Crystal record: MgSiB4 (P6/mmm)

MgSiB4 was built from MgAlB4 (P6/mmm) by replacing Al by Si.

Method
We optimised the atoms and lattice with plane-wave r2SCAN in VASP, keeping the symmetry. We then ran RPA@r2SCAN (VASP) on the result. For comparison we relaxed it with PBEsol (GPAW).

Computing times, on virtual CPUs of a shared Intel Xeon server
Method | k-points | One run
r2SCAN (VASP) | 15×15×6 | not given
r2SCAN (GPAW) | 15×15×6 | 2.8 min on 2 CPUs
PBEsol (GPAW) | 15×15×6 | 47 s on 2 CPUs
r2SCAN+D3(BJ) (GPAW) | 15×15×6 | 2.3 min on 2 CPUs
mBEEF (VASP) | 15×15×6 | not given
HSE06 (VASP) | 12×12×6 | not given
HSE12 (VASP) | 12×12×6 | not given
RPA@r2SCAN (VASP) | n/a | not given
One run is the wall time to compute the 6-atom cell from scratch, at fixed geometry with those k-points, plus any analysis of its bands, orbitals and charges, which differs between methods. HSE06 (VASP) takes its exact exchange from every second k-point along each axis. HSE12 (VASP) takes its exact exchange from every second k-point along each axis. The RPA's time for a cell covers about twenty starts of its program, on the primitive cell and several k-meshes, which count as one run.

The RPA's numerical error is about 5 meV per atom in a crystal with a clear gap and 15 in one without, or at times three times that, so it doesn't resolve smaller differences. The density of states is a broadened average over interpolated bands, and can be 20% or more from the value at the Fermi level itself.

Structure
The crystal is hexagonal (P6/mmm). Its primitive cell in JSON:
{"lattice_angstrom": [[3.0217, 0.0, 0.0], [-1.5108, 2.6168, 0.0], [0.0, 0.0, 6.7559]], "species": ["B", "B", "B", "B", "Mg", "Si"], "fractional": [[0.3333, 0.6667, 0.2617], [0.6667, 0.3333, 0.7383], [0.6667, 0.3333, 0.2617], [0.3333, 0.6667, 0.7383], [0.0, 0.0, 0.0], [0.0, 0.0, 0.5]]}

Stability
At 0 K, the machine-learned potential PET-MAD-S 1.6 finds it unstable, with imaginary vibration at the zone centre (down to 43i cm⁻¹). In r2SCAN it is unstable against its elements.

Properties
Property | Method and value
Formation energy (eV/atom) | r2SCAN gives 0.193, PBEsol gives 0.131, RPA@r2SCAN gives 0.197
Volume per atom (Å³) | r2SCAN gives 8.90, PBEsol gives 8.90
Density of states at E_F (states/eV per atom) | r2SCAN gives 0.14, PBEsol gives 0.16
Highest phonon at Γ (cm⁻¹) | PBEsol gives 936

It has no band gap in r2SCAN, and the states at the Fermi level are mainly B p and Si s. It has none in HSE06 or HSE12 either.